Relaxed structures: Mg2SiO4

In Mg2SiO4, one Mg atom in 16 was replaced by Al, Cu or Ag. All runs used one cell of 56 atoms, in which the atoms and the lattice relaxed.

Al substituting for Mg in Mg2SiO4 (Fd-3m), 1 in 16, relaxed in PBE:
{"group": "R-3m", "cell": {"a": 11.525, "c": 14.191}, "sites": [["Al", "3b", 0, 0, 0.5], ["Mg", "9d", 0, 0.5, 0.5], ["Mg", "18f", 0, 0.2496, 0], ["Mg", "18h", 0.0832, 0.1665, 0.6686], ["O", "6c", 0, 0, 0.2433], ["O", "18h", 0.0017, 0.5008, 0.2447], ["O", "18h", 0.0796, 0.1592, 0.9145], ["O", "18h", 0.0827, 0.1654, 0.4231], ["O", "36i", 0.0099, 0.2561, 0.2483], ["Si", "6c", 0, 0, 0.1246], ["Si", "18h", 0.002, 0.501, 0.1265]]}

Cu substituting for Mg in Mg2SiO4 (Fd-3m), 1 in 16, spin-polarized, relaxed in PBE:
{"group": "R-3m", "cell": {"a": 11.555, "c": 14.065}, "sites": [["Cu", "3b", 0, 0, 0.5], ["Mg", "9d", 0, 0.5, 0.5], ["Mg", "18f", 0, 0.2499, 0], ["Mg", "18h", 0.083, 0.1659, 0.6647], ["O", "6c", 0, 0, 0.245], ["O", "18h", 0.0008, 0.5004, 0.7555], ["O", "18h", 0.0792, 0.1584, 0.9145], ["O", "18h", 0.0889, 0.1778, 0.4181], ["O", "36i", 0.0074, 0.253, 0.2481], ["Si", "6c", 0, 0, 0.1254], ["Si", "18h", 0.0024, 0.5012, 0.8747]]}

Ag substituting for Mg in Mg2SiO4 (Fd-3m), 1 in 16, spin-polarized, relaxed in PBE:
{"group": "R-3m", "cell": {"a": 11.63, "c": 14.086}, "sites": [["Ag", "3b", 0, 0, 0.5], ["Mg", "9d", 0, 0.5, 0.5], ["Mg", "18f", 0, 0.25, 0], ["Mg", "18h", 0.0833, 0.1667, 0.6657], ["O", "6c", 0, 0, 0.2447], ["O", "18h", 0.0009, 0.5005, 0.7562], ["O", "18h", 0.0789, 0.1579, 0.9147], ["O", "18h", 0.0935, 0.1869, 0.4124], ["O", "36i", 0.0055, 0.251, 0.2474], ["Si", "6c", 0, 0, 0.1249], ["Si", "18h", 0.0067, 0.5033, 0.8754]]}
